Relaxed structures: Ni2GeSi

Biaxial strain was applied to Ni2GeSi in the (100) plane. Positive strain is tensile. Indices refer to the conventional cell of the ordered crystal (P21/m). The atoms and the rest of the lattice relaxed, so that the only stress is the imposed one.

Ni2GeSi (P21/m), relaxed in RPBE (VASP):
{"group": "P2_1/m", "cell": {"a": 5.302, "b": 3.45, "c": 5.818, "beta": 90.0}, "sites": [["Ge", "2e", 0.1878, 0.25, 0.4097], ["Ni", "2e", 0.0121, 0.25, 0.8212], ["Ni", "2e", 0.4994, 0.75, 0.2964], ["Si", "2e", 0.3165, 0.75, 0.9203]]}

Ni2GeSi (P21/m), -1.6% biaxial strain in the (100) plane, relaxed in PBEsol (Quantum ESPRESSO):
{"group": "P2_1/m", "cell": {"a": 5.284, "b": 3.358, "c": 5.55, "beta": 90.33}, "sites": [["Ge", "2e", 0.1855, 0.75, 0.5926], ["Ni", "2e", 0.0149, 0.75, 0.1772], ["Ni", "2e", 0.4977, 0.25, 0.6955], ["Si", "2e", 0.3182, 0.25, 0.0816]]}

Ni2GeSi (P21/m), -1.6% biaxial strain in the (100) plane, relaxed in RPBE (VASP):
{"group": "P2_1/m", "cell": {"a": 5.405, "b": 3.395, "c": 5.725, "beta": 90.26}, "sites": [["Ge", "2e", 0.1868, 0.75, 0.5899], ["Ni", "2e", 0.0141, 0.75, 0.1772], ["Ni", "2e", 0.4997, 0.75, 0.3004], ["Si", "2e", 0.3171, 0.25, 0.078]]}

Ni2GeSi (P21/m), -0.8% biaxial strain in the (100) plane, relaxed in PBEsol (Quantum ESPRESSO):
{"group": "P2_1/m", "cell": {"a": 5.228, "b": 3.386, "c": 5.595, "beta": 90.2}, "sites": [["Ge", "2e", 0.1858, 0.75, 0.5928], ["Ni", "2e", 0.0139, 0.75, 0.178], ["Ni", "2e", 0.4972, 0.25, 0.6973], ["Si", "2e", 0.318, 0.25, 0.0826]]}

Ni2GeSi (P21/m), -0.8% biaxial strain in the (100) plane, relaxed in RPBE (VASP):
{"group": "P2_1/m", "cell": {"a": 5.353, "b": 3.422, "c": 5.772, "beta": 90.13}, "sites": [["Ge", "2e", 0.1872, 0.75, 0.59], ["Ni", "2e", 0.0131, 0.75, 0.1779], ["Ni", "2e", 0.4999, 0.25, 0.7016], ["Si", "2e", 0.3169, 0.25, 0.0789]]}

Ni2GeSi (P21/m), +0.8% biaxial strain in the (100) plane, relaxed in PBEsol (Quantum ESPRESSO):
{"group": "P2_1/m", "cell": {"a": 5.139, "b": 3.44, "c": 5.685, "beta": 90.0}, "sites": [["Ge", "2e", 0.1868, 0.25, 0.4069], ["Ni", "2e", 0.0124, 0.25, 0.8203], ["Ni", "2e", 0.4968, 0.75, 0.299], ["Si", "2e", 0.3171, 0.75, 0.916]]}

Ni2GeSi (P21/m), +0.8% biaxial strain in the (100) plane, relaxed in RPBE (VASP):
{"group": "P2_1/m", "cell": {"a": 5.26, "b": 3.478, "c": 5.865, "beta": 90.11}, "sites": [["Ge", "2e", 0.1885, 0.25, 0.4096], ["Ni", "2e", 0.0114, 0.25, 0.8204], ["Ni", "2e", 0.4992, 0.75, 0.2943], ["Si", "2e", 0.316, 0.75, 0.9197]]}

Ni2GeSi (P21/m), +1.6% biaxial strain in the (100) plane, relaxed in PBEsol (Quantum ESPRESSO):
{"group": "P2_1/m", "cell": {"a": 5.108, "b": 3.468, "c": 5.73, "beta": 90.09}, "sites": [["Ge", "2e", 0.1877, 0.25, 0.4067], ["Ni", "2e", 0.0118, 0.25, 0.8195], ["Ni", "2e", 0.4968, 0.75, 0.2971], ["Si", "2e", 0.3163, 0.75, 0.9155]]}

Ni2GeSi (P21/m), +1.6% biaxial strain in the (100) plane, relaxed in RPBE (VASP):
{"group": "P2_1/m", "cell": {"a": 5.227, "b": 3.505, "c": 5.911, "beta": 90.19}, "sites": [["Ge", "2e", 0.1895, 0.25, 0.4094], ["Ni", "2e", 0.0108, 0.25, 0.8196], ["Ni", "2e", 0.4993, 0.75, 0.2922], ["Si", "2e", 0.3153, 0.75, 0.9193]]}

Ni2GeSi (P21/m), +1.6% biaxial strain in the (100) plane, other dimensions held, relaxed in PBEsol (Quantum ESPRESSO):
{"group": "P2_1/m", "cell": {"a": 5.179, "b": 3.468, "c": 5.73, "beta": 90.08}, "sites": [["Ge", "2e", 0.1884, 0.75, 0.5928], ["Ni", "2e", 0.0115, 0.75, 0.1806], ["Ni", "2e", 0.4978, 0.25, 0.7027], ["Si", "2e", 0.3157, 0.25, 0.0837]]}

Ni2GeSi (P21/m), +1.6% biaxial strain in the (100) plane, other dimensions held, relaxed in RPBE (VASP):
{"group": "P2_1/m", "cell": {"a": 5.302, "b": 3.505, "c": 5.911, "beta": 90.0}, "sites": [["Ge", "2e", 0.1901, 0.25, 0.5902], ["Ni", "2e", 0.0105, 0.25, 0.1804], ["Ni", "2e", 0.4996, 0.25, 0.2922], ["Si", "2e", 0.3146, 0.75, 0.08]]}
